Relaxed structures: W3MoSe7Te

A uniaxial stress strained W3MoSe7Te along [1-100]. Positive strain is tensile. The atoms and the rest of the lattice relaxed, so that the only stress is the imposed one.

W3MoSe7Te (P3m1), +1% uniaxial strain along [1-100], relaxed in rev-vdW-DF2 (Quantum ESPRESSO):
{"group": "Cm", "cell": {"a": 5.828, "b": 3.326, "c": 26.404, "beta": 90.0}, "sites": [["Mo", "2a", 0.3328, 0, 0.8761], ["Se", "2a", 0.1654, 0.5, 0.8133], ["Se", "2a", 0.1654, 0.5, 0.939], ["Se", "2a", 0.1657, 0.5, 0.3056], ["Se", "2a", 0.3343, 0, 0.6931], ["Se", "2a", 0.3343, 0, 0.5667], ["Se", "2a", 0.3345, 0, 0.0591], ["Se", "2a", 0.3345, 0, 0.1855], ["Te", "2a", 0.1658, 0.5, 0.4411], ["W", "2a", 0.1669, 0.5, 0.6299], ["W", "2a", 0.1671, 0.5, 0.1222], ["W", "2a", 0.3333, 0, 0.3683]]}

W3MoSe7Te (P3m1), +2% uniaxial strain along [1-100], relaxed in rev-vdW-DF2 (Quantum ESPRESSO):
{"group": "Cm", "cell": {"a": 5.885, "b": 3.32, "c": 26.362, "beta": 90.0}, "sites": [["Mo", "2a", 0.3324, 0, 0.1239], ["Se", "2a", 0.1643, 0.5, 0.1866], ["Se", "2a", 0.1643, 0.5, 0.0611], ["Se", "2a", 0.1648, 0.5, 0.6942], ["Se", "2a", 0.3353, 0, 0.8147], ["Se", "2a", 0.3353, 0, 0.9409], ["Se", "2a", 0.3355, 0, 0.3069], ["Se", "2a", 0.3355, 0, 0.4331], ["Te", "2a", 0.1648, 0.5, 0.5589], ["W", "2a", 0.1671, 0.5, 0.8779], ["W", "2a", 0.1674, 0.5, 0.37], ["W", "2a", 0.3333, 0, 0.6316]]}

W3MoSe7Te (P3m1), +3% uniaxial strain along [1-100], relaxed in rev-vdW-DF2 (Quantum ESPRESSO):
{"group": "Cm", "cell": {"a": 5.943, "b": 3.314, "c": 26.307, "beta": 90.01}, "sites": [["Mo", "2a", 0.3324, 0, 0.8761], ["Se", "2a", 0.1634, 0.5, 0.3058], ["Se", "2a", 0.1636, 0.5, 0.8134], ["Se", "2a", 0.1637, 0.5, 0.9388], ["Se", "2a", 0.3362, 0, 0.0592], ["Se", "2a", 0.3363, 0, 0.1853], ["Se", "2a", 0.3365, 0, 0.5669], ["Se", "2a", 0.3366, 0, 0.693], ["Te", "2a", 0.1635, 0.5, 0.4409], ["W", "2a", 0.1675, 0.5, 0.1222], ["W", "2a", 0.1677, 0.5, 0.6299], ["W", "2a", 0.3327, 0, 0.3684]]}

W3MoSe7Te (P3m1), +3% uniaxial strain along [1-100], other dimensions held, relaxed in rev-vdW-DF2 (Quantum ESPRESSO):
{"group": "Cm", "cell": {"a": 5.943, "b": 3.331, "c": 26.488, "beta": 90.0}, "sites": [["Mo", "2a", 0.3324, 0, 0.1239], ["Se", "2a", 0.1639, 0.5, 0.1861], ["Se", "2a", 0.1639, 0.5, 0.0617], ["Se", "2a", 0.1641, 0.5, 0.6935], ["Se", "2a", 0.3359, 0, 0.3076], ["Se", "2a", 0.3359, 0, 0.4327], ["Se", "2a", 0.336, 0, 0.8152], ["Se", "2a", 0.336, 0, 0.9403], ["Te", "2a", 0.1641, 0.5, 0.5595], ["W", "2a", 0.1674, 0.5, 0.3701], ["W", "2a", 0.1675, 0.5, 0.8778], ["W", "2a", 0.333, 0, 0.6315]]}
